Crystal record: NbTiSi4 (C2/m)

This crystal was built from ZrTiSi4 (C2/m; itself made from TiSi2 by substitution) by replacing Zr by Nb.

How was it computed?
The geometry is from LDA (GPAW, 550 eV cutoff) under symmetry constraints. Single-point runs followed with LAK (VASP). Values from the machine-learned potential MACE-MPA-0 follow a separate relaxation.

Computing times, on virtual CPUs of a shared server
Method | k-points | One run
LDA (GPAW) | 9×9×5 | 4.3 min on 8 CPUs
LAK (VASP) | 9×9×5 | not given
MACE-MPA-0 | n/a | under 1 s on 1 CPU
One run is the wall time to compute the 12-atom cell from scratch, at fixed geometry with those k-points, plus any analysis of its bands, orbitals and charges, which differs between methods.

The density of states is a broadened average over interpolated bands, and can be 20% or more from the value at the Fermi level itself.

What does the calculation predict?
Formation energy (eV/atom): LDA gives −0.575, MACE-MPA-0 gives −0.514
Volume per atom (Å³): LDA gives 14.06, MACE-MPA-0 gives 14.63
Bulk modulus (GPa): MACE-MPA-0 gives 161
Density of states within 0.4 eV of E_F (states/eV per atom): LDA gives 0.39, LAK gives 0.34

It has no band gap in LDA, and the states at the Fermi level are mainly Ti d and Nb d.

What is known of its stability?
At 0 K, MACE-MPA-0 finds no imaginary vibration in a supercell of 24 atoms.

Where are the atoms?
The crystal is monoclinic, C2/m (No. 12), with a = 13.552 Å, b = 3.497 Å, c = 7.122 Å, β = 90.1°. Its sites are Si 4i (0.5600, 0, 0.372), 4i (0.4419, 0, 0.122), 4i (0.2472, 0, 0.372), 4i (0.7481, 0, 0.123); Ti 4i (0.1042, 0, 0.125); Nb 4i (0.1059, 0, 0.625).